Computed properties of Cd8Te6SeS (F-43m)

Cd8Te6SeS was built from CdTe (F-43m) by replacing 25% of the Te by Se in an ordered pattern, then replacing 50% of the Se by S in an ordered pattern.

How was it computed?
The geometry is from PBEsol (VASP, 450 eV cutoff) under symmetry constraints. Single-point runs followed with the hybrid HSE06@PBE (GPAW).

Computing times, on virtual CPUs of a shared server
Method | k-points | One run
PBEsol (VASP) | 4×4×4 | not given
LAK (VASP) | 4×4×4 | not given
HSE06@PBE (GPAW) | 2×2×2 | 1.9 min on 6 CPUs
One run is the wall time to compute the 16-atom cell from scratch, at fixed geometry with those k-points, plus any analysis of its bands, orbitals and charges, which differs between methods.

Spin-orbit coupling is left out of the properties listed below, though the crystal holds Te. The formation energy's elemental references include the S8 molecule.

Where are the atoms?
The crystal is cubic (F-43m). Its primitive cell in POSCAR format:
Cd8Te6SeS
1.0
6.3597 4.497 -4.497
0 0 8.994
6.3597 -4.497 4.497
Cd S Se Te
8 1 1 6
Direct
0.4768 0.9845 0.5077
0.9877 0.9918 0.0041
0.0077 0.5155 0.9768
0.5041 0.5082 0.4877
0.0077 0.9845 0.5077
0.5041 0.9918 0.0041
0.0077 0.5155 0.5077
0.5041 0.5082 0.0041
0.125 0.75 0.625
0.625 0.75 0.125
0.626 0.25 0.126
0.124 0.25 0.624
0.626 0.7519 0.624
0.124 0.7481 0.126
0.626 0.25 0.624
0.124 0.25 0.126

What does the calculation predict?
Property | PBEsol | HSE06@PBE
Band gap (eV) | 0.50 | 1.31
Formation energy (eV/atom) | −0.413 | n/a
Volume per atom (Å³) | 32.15 | n/a

In PBEsol the gap is direct in this ordered cell; the valence edge is mainly Te p; the conduction edge is mainly Cd s and Te s. LAK in the program VASP disagrees on the volume per atom, giving 35.14 Å³. Local-orbital PBE in the program CP2K disagrees on the volume per atom, giving 34.53 Å³.

What is known of its stability?
At 0 K, the machine-learned potential PET-OMAD-S finds no imaginary vibration at the zone centre.